Relaxed structures: GeSe

Hydrostatic pressure was applied to GeSe. The atoms and the lattice relaxed at each pressure.

GeSe (Fm-3m), unstable to distortion according to a learned potential, relaxed in TPSS (VASP):
{"group": "Fm-3m", "cell": {"a": 5.585}, "sites": [["Ge", "4a", 0, 0, 0], ["Se", "4b", 0, 0, 0.5]]}

GeSe (Fm-3m), at 0.5 GPa, relaxed in r2SCAN (our DFT code):
{"group": "Fm-3m", "cell": {"a": 5.605}, "sites": [["Ge", "4a", 0, 0, 0], ["Se", "4b", 0, 0, 0.5]]}

GeSe (Fm-3m), at 0.5 GPa, relaxed in LDA (our DFT code):
{"group": "Fm-3m", "cell": {"a": 5.503}, "sites": [["Ge", "4a", 0, 0, 0], ["Se", "4b", 0, 0, 0.5]]}

GeSe (Fm-3m), at 0.5 GPa, relaxed in WC (Quantum ESPRESSO):
{"group": "Fm-3m", "cell": {"a": 5.556}, "sites": [["Ge", "4a", 0, 0, 0], ["Se", "4b", 0, 0, 0.5]]}

GeSe (Fm-3m), at 0.5 GPa, relaxed in TPSS (VASP):
{"group": "Fm-3m", "cell": {"a": 5.571}, "sites": [["Ge", "4a", 0, 0, 0], ["Se", "4b", 0, 0, 0.5]]}

GeSe (Fm-3m), at 1 GPa, relaxed in r2SCAN (our DFT code):
{"group": "Fm-3m", "cell": {"a": 5.59}, "sites": [["Ge", "4a", 0, 0, 0], ["Se", "4b", 0, 0, 0.5]]}

GeSe (Fm-3m), at 1 GPa, relaxed in LDA (our DFT code):
{"group": "Fm-3m", "cell": {"a": 5.49}, "sites": [["Ge", "4a", 0, 0, 0], ["Se", "4b", 0, 0, 0.5]]}

GeSe (Fm-3m), at 1 GPa, relaxed in WC (Quantum ESPRESSO):
{"group": "Fm-3m", "cell": {"a": 5.542}, "sites": [["Ge", "4a", 0, 0, 0], ["Se", "4b", 0, 0, 0.5]]}

GeSe (Fm-3m), at 1 GPa, relaxed in TPSS (VASP):
{"group": "Fm-3m", "cell": {"a": 5.558}, "sites": [["Ge", "4a", 0, 0, 0], ["Se", "4b", 0, 0, 0.5]]}

GeSe (Fm-3m), at 2 GPa, relaxed in r2SCAN (our DFT code):
{"group": "Fm-3m", "cell": {"a": 5.564}, "sites": [["Ge", "4a", 0, 0, 0], ["Se", "4b", 0, 0, 0.5]]}

GeSe (Fm-3m), at 2 GPa, relaxed in WC (Quantum ESPRESSO):
{"group": "Fm-3m", "cell": {"a": 5.517}, "sites": [["Ge", "4a", 0, 0, 0], ["Se", "4b", 0, 0, 0.5]]}

GeSe (Fm-3m), at 2 GPa, relaxed in TPSS (VASP):
{"group": "Fm-3m", "cell": {"a": 5.533}, "sites": [["Ge", "4a", 0, 0, 0], ["Se", "4b", 0, 0, 0.5]]}
